Relaxed structures: SrTa2O6

In SrTa2O6, a fraction x of the O atoms was replaced by S. Every composition used one cell of 9 atoms with 6 of these sites, and the atoms and the lattice relaxed.

SrTa2O6 (P-31m), relaxed in optB86b-vdW (VASP):
{"group": "P-31m", "cell": {"a": 5.336, "c": 5.27}, "sites": [["O", "6k", 0, 0.3806, 0.2905], ["Sr", "1a", 0, 0, 0], ["Ta", "2d", "1/3", "2/3", 0.5]]}

SrTa2O6 (P-31m), relaxed in rMS-RPBEl (VASP):
{"group": "P-31m", "cell": {"a": 5.345, "c": 5.469}, "sites": [["O", "6k", 0, 0.3831, 0.2972], ["Sr", "1a", 0, 0, 0], ["Ta", "2d", "1/3", "2/3", 0.5]]}

SrTa2SO5 (Cm), relaxed in PBEsol (our DFT code):
{"group": "Cm", "cell": {"a": 5.383, "b": 9.445, "c": 5.58, "beta": 97.79}, "sites": [["O", "2a", 0.0935, 0.5, 0.316], ["O", "4b", 0.175, 0.1916, 0.2848], ["O", "4b", 0.3518, 0.314, 0.6755], ["S", "2a", 0.3964, 0, 0.7797], ["Sr", "2a", 0.4303, 0.5, 0.0132], ["Ta", "4b", 0.0131, 0.3262, 0.4853]]}

SrTa2SO5 (Cm), relaxed in HSE06 (VASP):
{"group": "Cm", "cell": {"a": 5.405, "b": 9.483, "c": 5.664, "beta": 97.7}, "sites": [["O", "2a", 0.089, 0.5, 0.32], ["O", "4b", 0.1759, 0.1926, 0.2886], ["O", "4b", 0.3492, 0.3127, 0.6716], ["S", "2a", 0.4005, 0, 0.7774], ["Sr", "2a", 0.4345, 0.5, 0.0117], ["Ta", "4b", 0.0129, 0.326, 0.4853]]}

SrTa2S4O2 (C2), relaxed in PBEsol (our DFT code):
{"group": "C2", "cell": {"a": 5.717, "b": 10.402, "c": 6.044, "beta": 91.88}, "sites": [["O", "4c", 0.1923, 0.8138, 0.345], ["S", "4c", 0.1278, 0.5165, 0.2645], ["S", "4c", 0.1722, 0.2014, 0.2266], ["Sr", "2a", 0, 0.9089, 0], ["Ta", "2b", 0, 0.3396, 0.5], ["Ta", "2b", 0, 0.688, 0.5]]}

SrTa2S4O2 (C2), relaxed in optB86b-vdW (VASP):
{"group": "C2", "cell": {"a": 5.764, "b": 10.416, "c": 6.067, "beta": 92.12}, "sites": [["O", "4c", 0.1911, 0.8151, 0.3454], ["S", "4c", 0.1282, 0.5166, 0.2641], ["S", "4c", 0.1704, 0.1995, 0.2272], ["Sr", "2a", 0, 0.9111, 0], ["Ta", "2b", 0, 0.3391, 0.5], ["Ta", "2b", 0, 0.6874, 0.5]]}

SrTa2S4O2 (C2), relaxed in rMS-RPBEl (VASP):
{"group": "C2", "cell": {"a": 5.781, "b": 10.707, "c": 6.303, "beta": 91.03}, "sites": [["O", "4c", 0.1994, 0.8082, 0.3482], ["S", "4c", 0.1299, 0.5153, 0.2808], ["S", "4c", 0.183, 0.2077, 0.2332], ["Sr", "2a", 0, 0.9073, 0], ["Ta", "2b", 0, 0.3394, 0.5], ["Ta", "2b", 0, 0.6909, 0.5]]}

SrTa2S4O2 (C2), relaxed in HSE06 (VASP):
{"group": "C2", "cell": {"a": 5.736, "b": 10.567, "c": 6.151, "beta": 91.72}, "sites": [["O", "4c", 0.1964, 0.8096, 0.3466], ["S", "4c", 0.128, 0.5156, 0.2739], ["S", "4c", 0.1779, 0.2057, 0.2293], ["Sr", "2a", 0, 0.9089, 0], ["Ta", "2b", 0, 0.3397, 0.5], ["Ta", "2b", 0, 0.6896, 0.5]]}

SrTa2S5O (Cm), relaxed in PBEsol (our DFT code):
{"group": "Cm", "cell": {"a": 6.193, "b": 10.168, "c": 6.18, "beta": 94.21}, "sites": [["O", "2a", 0.3967, 0, 0.3325], ["S", "2a", 0.1673, 0.5, 0.7343], ["S", "4b", 0.1778, 0.1688, 0.7022], ["S", "4b", 0.2596, 0.2977, 0.2331], ["Sr", "2a", 0.0726, 0, 0.0807], ["Ta", "4b", 0.4943, 0.1598, 0.491]]}

SrTa2S5O (Cm), relaxed in HSE06 (VASP):
{"group": "Cm", "cell": {"a": 6.246, "b": 10.258, "c": 6.316, "beta": 94.61}, "sites": [["O", "2a", 0.3967, 0, 0.3353], ["S", "2a", 0.1585, 0.5, 0.7316], ["S", "4b", 0.1832, 0.1734, 0.6987], ["S", "4b", 0.2604, 0.2989, 0.2419], ["Sr", "2a", 0.0731, 0, 0.0718], ["Ta", "4b", 0.4923, 0.1589, 0.4901]]}

SrTa2S6 (P-31m), unstable to distortion according to a learned potential, relaxed in PBEsol (our DFT code):
{"group": "P-31m", "cell": {"a": 6.28, "c": 6.374}, "sites": [["S", "6k", 0, 0.3787, 0.2768], ["Sr", "1a", 0, 0, 0], ["Ta", "2d", "1/3", "2/3", 0.5]]}

SrTa2S6 (P-31m), unstable to distortion according to a learned potential, relaxed in optB86b-vdW (VASP):
{"group": "P-31m", "cell": {"a": 6.337, "c": 6.312}, "sites": [["S", "6k", 0, 0.3814, 0.2728], ["Sr", "1a", 0, 0, 0], ["Ta", "2d", "1/3", "2/3", 0.5]]}

SrTa2S6 (P-31m), unstable to distortion according to a learned potential, relaxed in HSE06 (VASP):
{"group": "P-31m", "cell": {"a": 6.324, "c": 6.475}, "sites": [["S", "6k", 0, 0.3827, 0.2802], ["Sr", "1a", 0, 0, 0], ["Ta", "2d", "1/3", "2/3", 0.5]]}
